Relaxed structures: Ge2STe

In strained Ge2STe, one Ge atom in 16 (2-fold site) was replaced by Al or Sb. All runs used one cell of 32 atoms, in which the atoms and the lattice normal to the strained plane relaxed.

Al substituting for Ge (2-fold site) in Ge2STe (Pm), under +0.8% of biaxial strain in the (001) plane (on the ordered crystal's own axes), 1 in 16, spin-polarized, relaxed in PBE (GPAW):
32
Lattice="-8.0777 0 -5.9107 0.6901 8.0782 -5.878 0.6901 -8.0782 -5.878" pbc="T T T"
Ge -6.682 -0.029 -17.523
S -6.609 0 -15.074
Ge -5.073 2.02 -14.857
Ge -5.023 -1.983 -14.831
Te -5.027 -1.996 -11.852
Te -5.025 2.02 -11.867
Ge -7.372 -4.01 -11.645
Ge -3.04 -4.021 -11.563
Ge -3.007 0.006 -11.572
Ge -3.007 4.033 -11.572
Ge -7.399 0.007 -11.521
Ge -7.399 4.032 -11.521
S -7.299 -4.039 -9.196
S -2.95 -4.03 -9.104
S -7.232 -0.031 -9.102
S -2.853 0.034 -9.123
S -2.853 4.005 -9.123
S -7.232 4.07 -9.102
Ge -5.713 -2.056 -8.953
Al -1.697 -6.059 -8.924
Ge -1.337 -1.988 -8.921
Ge -5.705 2.02 -8.947
Ge -1.305 2.02 -8.887
Ge -1.337 6.027 -8.921
Te -1.286 -6.059 -6.121
Te -5.718 -2.043 -5.974
Te -5.725 2.02 -5.988
Te -1.336 -2.005 -5.95
Te -1.336 6.044 -5.95
Ge -3.73 -0.018 -5.685
Te -1.348 2.02 -5.68
S -3.64 -0.009 -3.226

Sb substituting for Ge (2-fold site) in Ge2STe (Pm), under +0.8% of biaxial strain in the (001) plane (on the ordered crystal's own axes), 1 in 16, relaxed in PBE (GPAW):
32
Lattice="-7.9108 0 -5.8609 0.8509 8.0782 -6.0578 0.8509 -8.0782 -6.0578" pbc="T T T"
S -6.122 0 -15.32
Te -0.43 2.02 -12.002
Te -4.791 -2.025 -11.948
Ge 1.579 0.007 -11.878
Te -4.775 2.02 -11.948
Ge -2.781 -4.021 -11.757
Ge -2.786 -0.005 -11.718
Ge -2.786 4.044 -11.718
S -6.972 -4.039 -9.262
S -2.523 -3.984 -9.322
S -7.005 0.024 -9.295
S -2.552 -0.006 -9.308
S -7.005 4.016 -9.295
S -2.552 4.045 -9.308
Ge -5.43 -6.059 -9.112
Ge -5.447 -2.017 -9.117
Ge -0.99 -1.953 -9.145
Ge -5.439 2.02 -9.127
Ge -0.984 2.02 -9.139
Ge -0.99 5.992 -9.145
Ge -5.447 6.056 -9.117
Te -1.252 -2.024 -6.059
Te -1.26 2.02 -6.144
Te -1.252 6.063 -6.059
Te -5.642 -2.014 -5.89
Ge 0.73 -0.004 -5.864
Te -5.616 2.02 -5.882
Ge 0.73 4.043 -5.864
Ge 0.728 -4.046 -5.82
Ge -3.632 -0.018 -5.7
S -3.374 -0.055 -3.264
Sb -1.747 2.02 -3.083
